Relaxed structures: Bi2Te

In Bi2Te, one Bi atom in 24 (site 2 of 3) was replaced by Mn, Sn or Sb. All runs used one cell of 36 atoms, in which the atoms and the lattice relaxed.

Bi2Te (P-3m1), relaxed in r2SCAN+D3(BJ):
{"group": "P-3m1", "cell": {"a": 4.465, "c": 18.266}, "sites": [["Bi", "2c", 0, 0, 0.3409], ["Bi", "2d", "1/3", "2/3", 0.5699], ["Bi", "2d", "1/3", "2/3", 0.8908], ["Te", "1a", 0, 0, 0], ["Te", "2d", "1/3", "2/3", 0.2013]]}

Bi2Te (P-3m1), relaxed in rVV10:
{"group": "P-3m1", "cell": {"a": 4.568, "c": 18.265}, "sites": [["Bi", "2c", 0, 0, 0.3399], ["Bi", "2d", "1/3", "2/3", 0.5694], ["Bi", "2d", "1/3", "2/3", 0.8895], ["Te", "1a", 0, 0, 0], ["Te", "2d", "1/3", "2/3", 0.2038]]}

Mn substituting for Bi (site 2 of 3) in Bi2Te (P-3m1), 1 in 24, spin-polarized, relaxed in r2SCAN+D3(BJ):
{"group": "P3m1", "cell": {"a": 8.85, "c": 18.27}, "sites": [["Bi", "1a", 0, 0, 0.4297], ["Bi", "1b", "1/3", "2/3", 0.336], ["Bi", "1b", "1/3", "2/3", 0.6602], ["Bi", "1c", "2/3", "1/3", 0.5688], ["Bi", "1c", "2/3", "1/3", 0.897], ["Bi", "3d", 0.0025, 0.5012, 0.1116], ["Bi", "3d", 0.0038, 0.5019, 0.4281], ["Bi", "3d", 0.1653, 0.3307, 0.8933], ["Bi", "3d", 0.1672, 0.3343, 0.5698], ["Bi", "3d", 0.3322, 0.1661, 0.3394], ["Bi", "3d", 0.3342, 0.1671, 0.6593], ["Mn", "1a", 0, 0, 0.1034], ["Te", "1a", 0, 0, 0.7976], ["Te", "1b", "1/3", "2/3", 0.0003], ["Te", "1c", "2/3", "1/3", 0.2036], ["Te", "3d", 0.1562, 0.3124, 0.1944], ["Te", "3d", 0.3171, 0.1586, 0.0046], ["Te", "3d", 0.5023, 0.0045, 0.8007]]}

Mn substituting for Bi (site 2 of 3) in Bi2Te (P-3m1), 1 in 24, spin-polarized, relaxed in rVV10:
{"group": "P3m1", "cell": {"a": 9.052, "c": 18.244}, "sites": [["Bi", "1a", 0, 0, 0.4309], ["Bi", "1b", "1/3", "2/3", 0.3337], ["Bi", "1b", "1/3", "2/3", 0.6615], ["Bi", "1c", "2/3", "1/3", 0.5677], ["Bi", "1c", "2/3", "1/3", 0.8976], ["Bi", "3d", 0.0018, 0.5009, 0.1125], ["Bi", "3d", 0.0049, 0.5025, 0.4282], ["Bi", "3d", 0.1655, 0.331, 0.8921], ["Bi", "3d", 0.1675, 0.335, 0.5691], ["Bi", "3d", 0.3315, 0.1657, 0.3385], ["Bi", "3d", 0.3345, 0.1673, 0.6599], ["Mn", "1a", 0, 0, 0.1052], ["Te", "1a", 0, 0, 0.7953], ["Te", "1b", "1/3", "2/3", 0.0004], ["Te", "1c", "2/3", "1/3", 0.2057], ["Te", "3d", 0.154, 0.308, 0.1959], ["Te", "3d", 0.3139, 0.1569, 0.0058], ["Te", "3d", 0.5029, 0.0057, 0.7986]]}

Sn substituting for Bi (site 2 of 3) in Bi2Te (P-3m1), 1 in 24, relaxed in r2SCAN+D3(BJ):
{"group": "P3m1", "cell": {"a": 8.895, "c": 18.267}, "sites": [["Bi", "1a", 0, 0, 0.4303], ["Bi", "1b", "1/3", "2/3", 0.339], ["Bi", "1b", "1/3", "2/3", 0.6602], ["Bi", "1c", "2/3", "1/3", 0.5686], ["Bi", "1c", "2/3", "1/3", 0.8976], ["Bi", "3d", 0.0015, 0.5007, 0.1102], ["Bi", "3d", 0.002, 0.501, 0.4297], ["Bi", "3d", 0.1668, 0.3335, 0.8899], ["Bi", "3d", 0.1672, 0.3345, 0.57], ["Bi", "3d", 0.3331, 0.1666, 0.3411], ["Bi", "3d", 0.3346, 0.1673, 0.6588], ["Sn", "1a", 0, 0, 0.1093], ["Te", "1a", 0, 0, 0.7972], ["Te", "1b", "1/3", "2/3", 0.9998], ["Te", "1c", "2/3", "1/3", 0.2021], ["Te", "3d", 0.1653, 0.3305, 0.2015], ["Te", "3d", 0.3334, 0.1667, 0.9992], ["Te", "3d", 0.5006, 0.0012, 0.7982]]}

Sn substituting for Bi (site 2 of 3) in Bi2Te (P-3m1), 1 in 24, relaxed in rVV10:
{"group": "P3m1", "cell": {"a": 9.088, "c": 18.347}, "sites": [["Bi", "1a", 0, 0, 0.4312], ["Bi", "1b", "1/3", "2/3", 0.3385], ["Bi", "1b", "1/3", "2/3", 0.6608], ["Bi", "1c", "2/3", "1/3", 0.5679], ["Bi", "1c", "2/3", "1/3", 0.8953], ["Bi", "3d", 0.0015, 0.5008, 0.1115], ["Bi", "3d", 0.002, 0.501, 0.4306], ["Bi", "3d", 0.1667, 0.3333, 0.8889], ["Bi", "3d", 0.1672, 0.3345, 0.5693], ["Bi", "3d", 0.3332, 0.1666, 0.3406], ["Bi", "3d", 0.3346, 0.1673, 0.6594], ["Sn", "1a", 0, 0, 0.1104], ["Te", "1a", 0, 0, 0.7949], ["Te", "1b", "1/3", "2/3", 0.9999], ["Te", "1c", "2/3", "1/3", 0.2046], ["Te", "3d", 0.1658, 0.3315, 0.2041], ["Te", "3d", 0.3344, 0.1672, 0.9988], ["Te", "3d", 0.5004, 0.0008, 0.7957]]}

Sb substituting for Bi (site 2 of 3) in Bi2Te (P-3m1), 1 in 24, relaxed in r2SCAN+D3(BJ):
{"group": "P3m1", "cell": {"a": 8.917, "c": 18.247}, "sites": [["Bi", "1a", 0, 0, 0.4303], ["Bi", "1b", "1/3", "2/3", 0.3384], ["Bi", "1b", "1/3", "2/3", 0.6598], ["Bi", "1c", "2/3", "1/3", 0.5694], ["Bi", "1c", "2/3", "1/3", 0.8952], ["Bi", "3d", 0.0014, 0.5007, 0.4291], ["Bi", "3d", 0.1668, 0.3337, 0.8905], ["Bi", "3d", 0.167, 0.3339, 0.5699], ["Bi", "3d", 0.3329, 0.1665, 0.3404], ["Bi", "3d", 0.3336, 0.1668, 0.659], ["Bi", "3d", 0.5007, 0.0013, 0.1083], ["Sb", "1a", 0, 0, 0.1121], ["Te", "1a", 0, 0, 0.7985], ["Te", "1b", "1/3", "2/3", 0], ["Te", "1c", "2/3", "1/3", 0.2012], ["Te", "3d", 0.1632, 0.3263, 0.2002], ["Te", "3d", 0.331, 0.1655, 0.0014], ["Te", "3d", 0.5008, 0.0017, 0.7995]]}

Sb substituting for Bi (site 2 of 3) in Bi2Te (P-3m1), 1 in 24, relaxed in rVV10:
{"group": "P3m1", "cell": {"a": 9.126, "c": 18.234}, "sites": [["Bi", "1a", 0, 0, 0.4309], ["Bi", "1b", "1/3", "2/3", 0.3376], ["Bi", "1b", "1/3", "2/3", 0.6607], ["Bi", "1c", "2/3", "1/3", 0.5687], ["Bi", "1c", "2/3", "1/3", 0.8931], ["Bi", "3d", 0.0014, 0.5007, 0.4298], ["Bi", "3d", 0.1667, 0.3335, 0.8894], ["Bi", "3d", 0.1669, 0.3339, 0.5693], ["Bi", "3d", 0.333, 0.1665, 0.3397], ["Bi", "3d", 0.3337, 0.1669, 0.6599], ["Bi", "3d", 0.5004, 0.0009, 0.1099], ["Sb", "1a", 0, 0, 0.1128], ["Te", "1a", 0, 0, 0.796], ["Te", "1b", "1/3", "2/3", 0.0001], ["Te", "1c", "2/3", "1/3", 0.2039], ["Te", "3d", 0.1636, 0.3272, 0.2028], ["Te", "3d", 0.3312, 0.1656, 0.0012], ["Te", "3d", 0.5007, 0.0013, 0.7967]]}
